Relaxed structures: La2O3

In La2O3, one La atom in 18 was replaced by V or Er. All runs used one cell of 45 atoms, in which the atoms and the lattice relaxed.

La2O3 (P-3m1), relaxed in optPBE-vdW (VASP):
{"group": "P-3m1", "cell": {"a": 3.95, "c": 6.184}, "sites": [["La", "2d", "1/3", "2/3", 0.2464], ["O", "1a", 0, 0, 0], ["O", "2d", "1/3", "2/3", 0.646]]}

V substituting for La in La2O3 (P-3m1), 1 in 18, spin-polarized, relaxed in PBEsol (our DFT code):
{"group": "R3m", "cell": {"a": 11.621, "c": 18.296}, "sites": [["La", "3a", 0, 0, 0.3046], ["La", "3a", 0, 0, 0.638], ["La", "9b", 0.2199, 0.1099, 0.8089], ["La", "9b", 0.2207, 0.4413, 0.8087], ["La", "9b", 0.2209, 0.4418, 0.1397], ["La", "18c", 0.0004, 0.3306, 0.9702], ["O", "3a", 0, 0, 0.112], ["O", "3a", 0, 0, 0.44], ["O", "3a", 0, 0, 0.7704], ["O", "9b", 0.0887, 0.5443, 0.5473], ["O", "9b", 0.1015, 0.5507, 0.2238], ["O", "9b", 0.1059, 0.5529, 0.8904], ["O", "9b", 0.1874, 0.0937, 0.0024], ["O", "9b", 0.2211, 0.1105, 0.3406], ["O", "9b", 0.2218, 0.1109, 0.673], ["O", "18c", 0.0001, 0.3324, 0.1006], ["V", "3a", 0, 0, 0.0057]]}

V substituting for La in La2O3 (P-3m1), 1 in 18, spin-polarized, relaxed in optPBE-vdW (VASP):
{"group": "R3m", "cell": {"a": 11.754, "c": 18.721}, "sites": [["La", "3a", 0, 0, 0.3052], ["La", "3a", 0, 0, 0.6384], ["La", "9b", 0.2204, 0.1102, 0.8086], ["La", "9b", 0.2207, 0.4415, 0.1395], ["La", "9b", 0.2208, 0.4415, 0.8086], ["La", "18c", 0.0007, 0.3304, 0.9705], ["O", "3a", 0, 0, 0.1109], ["O", "3a", 0, 0, 0.4409], ["O", "3a", 0, 0, 0.7711], ["O", "9b", 0.087, 0.5435, 0.5479], ["O", "9b", 0.1004, 0.5502, 0.2236], ["O", "9b", 0.1062, 0.5531, 0.8899], ["O", "9b", 0.1883, 0.0941, 0.0024], ["O", "9b", 0.2205, 0.1103, 0.3408], ["O", "9b", 0.2215, 0.1108, 0.6727], ["O", "18c", 0.0011, 0.3342, 0.7671], ["V", "3a", 0, 0, 0.0052]]}

V substituting for La in La2O3 (P-3m1), 1 in 18, spin-polarized, relaxed in r2SCAN (our DFT code):
{"group": "R3m", "cell": {"a": 11.706, "c": 18.557}, "sites": [["La", "3a", 0, 0, 0.3052], ["La", "3a", 0, 0, 0.6383], ["La", "9b", 0.2203, 0.1102, 0.8085], ["La", "9b", 0.2207, 0.4415, 0.1396], ["La", "9b", 0.2209, 0.4418, 0.8087], ["La", "18c", 0.0007, 0.3303, 0.9704], ["O", "3a", 0, 0, 0.1106], ["O", "3a", 0, 0, 0.441], ["O", "3a", 0, 0, 0.7708], ["O", "9b", 0.0874, 0.5437, 0.5479], ["O", "9b", 0.1003, 0.5501, 0.2236], ["O", "9b", 0.1065, 0.5532, 0.89], ["O", "9b", 0.1881, 0.0941, 0.0027], ["O", "9b", 0.2206, 0.1103, 0.3408], ["O", "9b", 0.2215, 0.1108, 0.6727], ["O", "18c", 0.0011, 0.3343, 0.7672], ["V", "3a", 0, 0, 0.0047]]}

V substituting for La in La2O3 (P-3m1), 1 in 18, spin-polarized, relaxed in HSE06 (our DFT code):
{"group": "R3m", "cell": {"a": 11.663, "c": 18.605}, "sites": [["La", "3a", 0, 0, 0.3059], ["La", "3a", 0, 0, 0.639], ["La", "9b", 0.2205, 0.441, 0.139], ["La", "9b", 0.2208, 0.4416, 0.8085], ["La", "9b", 0.2213, 0.1106, 0.8075], ["La", "18c", 0.0009, 0.3301, 0.9705], ["O", "3a", 0, 0, 0.1105], ["O", "3a", 0, 0, 0.4414], ["O", "3a", 0, 0, 0.7711], ["O", "9b", 0.0852, 0.5426, 0.5485], ["O", "9b", 0.0983, 0.5491, 0.2236], ["O", "9b", 0.1059, 0.553, 0.8898], ["O", "9b", 0.1886, 0.0943, 0.0034], ["O", "9b", 0.2202, 0.1101, 0.3412], ["O", "9b", 0.2212, 0.1106, 0.6727], ["O", "18c", 0.0011, 0.3342, 0.7669], ["V", "3a", 0, 0, 0.0055]]}

Er substituting for La in La2O3 (P-3m1), 1 in 18, spin-polarized, relaxed in PBEsol (our DFT code):
{"group": "R3m", "cell": {"a": 11.679, "c": 18.061}, "sites": [["Er", "3a", 0, 0, 0.9759], ["La", "3a", 0, 0, 0.3048], ["La", "3a", 0, 0, 0.636], ["La", "9b", 0.2186, 0.1093, 0.8085], ["La", "9b", 0.2198, 0.1099, 0.1406], ["La", "9b", 0.2213, 0.4426, 0.1408], ["La", "18c", 0.0029, 0.3351, 0.6376], ["O", "3a", 0, 0, 0.1019], ["O", "3a", 0, 0, 0.4393], ["O", "3a", 0, 0, 0.767], ["O", "9b", 0.1062, 0.2124, 0.889], ["O", "9b", 0.1075, 0.5538, 0.2232], ["O", "9b", 0.1095, 0.2189, 0.2208], ["O", "9b", 0.2127, 0.1063, 0.0059], ["O", "9b", 0.2216, 0.4431, 0.3388], ["O", "9b", 0.2217, 0.4435, 0.0069], ["O", "18c", 0.0016, 0.3338, 0.771]]}

Er substituting for La in La2O3 (P-3m1), 1 in 18, spin-polarized, relaxed in HSE06 (our DFT code):
{"group": "R3m", "cell": {"a": 11.716, "c": 18.357}, "sites": [["Er", "3a", 0, 0, 0.9755], ["La", "3a", 0, 0, 0.3054], ["La", "3a", 0, 0, 0.6369], ["La", "9b", 0.2188, 0.1094, 0.8079], ["La", "9b", 0.2192, 0.1096, 0.1398], ["La", "9b", 0.2213, 0.4426, 0.1401], ["La", "18c", 0.0032, 0.3354, 0.6384], ["O", "3a", 0, 0, 0.1007], ["O", "3a", 0, 0, 0.4392], ["O", "3a", 0, 0, 0.7668], ["O", "9b", 0.1056, 0.2113, 0.8895], ["O", "9b", 0.1072, 0.5536, 0.2233], ["O", "9b", 0.109, 0.218, 0.2205], ["O", "9b", 0.2128, 0.1064, 0.0064], ["O", "9b", 0.2215, 0.443, 0.3389], ["O", "9b", 0.2217, 0.4434, 0.0071], ["O", "18c", 0.0016, 0.3338, 0.7708]]}
